Relaxed structures: CuAlO2

Superlattices of CuAlO2 and CuGaO2 were built with (0001) interfaces. Each has n planes of Al and then n of Ga, and n was varied. Each stands free: its atoms and lattice relaxed, so the two kinds of layer share one in-plane lattice. The two pure crystals are given unstrained, in the same structure.

Cu2AlGaO4 (P-3m1), 1 + 1 superlattice, relaxed in HSE06:
{"group": "P-3m1", "cell": {"a": 2.917, "c": 11.366}, "sites": [["Al", "1b", 0, 0, 0.5], ["Cu", "2d", "1/3", "2/3", 0.7466], ["Ga", "1a", 0, 0, 0], ["O", "2d", "1/3", "2/3", 0.5831], ["O", "2d", "1/3", "2/3", 0.9099]]}

Cu2AlGaO4 (P-3m1), 1 + 1 superlattice, relaxed in PBEsol:
{"group": "P-3m1", "cell": {"a": 2.909, "c": 11.349}, "sites": [["Al", "1b", 0, 0, 0.5], ["Cu", "2d", "1/3", "2/3", 0.7465], ["Ga", "1a", 0, 0, 0], ["O", "2d", "1/3", "2/3", 0.5836], ["O", "2d", "1/3", "2/3", 0.9089]]}

Cu2AlGaO4 (P-3m1), 1 + 1 superlattice, relaxed in r2SCAN:
{"group": "P-3m1", "cell": {"a": 2.905, "c": 11.376}, "sites": [["Al", "1b", 0, 0, 0.5], ["Cu", "2d", "1/3", "2/3", 0.7466], ["Ga", "1a", 0, 0, 0], ["O", "2d", "1/3", "2/3", 0.5833], ["O", "2d", "1/3", "2/3", 0.9095]]}

Cu2AlGaO4 (P-6m2), 2 + 2 superlattice, relaxed in HSE06:
{"group": "P-6m2", "cell": {"a": 2.917, "c": 22.733}, "sites": [["Al", "2g", 0, 0, 0.3767], ["Cu", "1e", "2/3", "1/3", 0], ["Cu", "1f", "2/3", "1/3", 0.5], ["Cu", "2h", "1/3", "2/3", 0.2534], ["Ga", "2g", 0, 0, 0.1267], ["O", "2h", "1/3", "2/3", 0.1717], ["O", "2h", "1/3", "2/3", 0.3351], ["O", "2i", "2/3", "1/3", 0.0817], ["O", "2i", "2/3", "1/3", 0.4182]]}

Cu2AlGaO4 (P-6m2), 2 + 2 superlattice, relaxed in PBEsol:
{"group": "P-6m2", "cell": {"a": 2.909, "c": 22.698}, "sites": [["Al", "2g", 0, 0, 0.3768], ["Cu", "1e", "2/3", "1/3", 0], ["Cu", "1f", "2/3", "1/3", 0.5], ["Cu", "2h", "1/3", "2/3", 0.2535], ["Ga", "2g", 0, 0, 0.1268], ["O", "2h", "1/3", "2/3", 0.1723], ["O", "2h", "1/3", "2/3", 0.335], ["O", "2i", "2/3", "1/3", 0.0812], ["O", "2i", "2/3", "1/3", 0.4186]]}

Cu2AlGaO4 (P-6m2), 2 + 2 superlattice, relaxed in r2SCAN:
{"group": "P-6m2", "cell": {"a": 2.905, "c": 22.751}, "sites": [["Al", "2g", 0, 0, 0.3767], ["Cu", "1e", "2/3", "1/3", 0], ["Cu", "1f", "2/3", "1/3", 0.5], ["Cu", "2h", "1/3", "2/3", 0.2534], ["Ga", "2g", 0, 0, 0.1267], ["O", "2h", "1/3", "2/3", 0.1719], ["O", "2h", "1/3", "2/3", 0.335], ["O", "2i", "2/3", "1/3", 0.0814], ["O", "2i", "2/3", "1/3", 0.4183]]}

CuGaO2 (P63/mmc), relaxed in HSE06:
{"group": "P6_3/mmc", "cell": {"a": 2.98, "c": 11.424}, "sites": [["Cu", "2c", "1/3", "2/3", 0.25], ["Ga", "2a", 0, 0, 0], ["O", "4f", "1/3", "2/3", 0.0877]]}
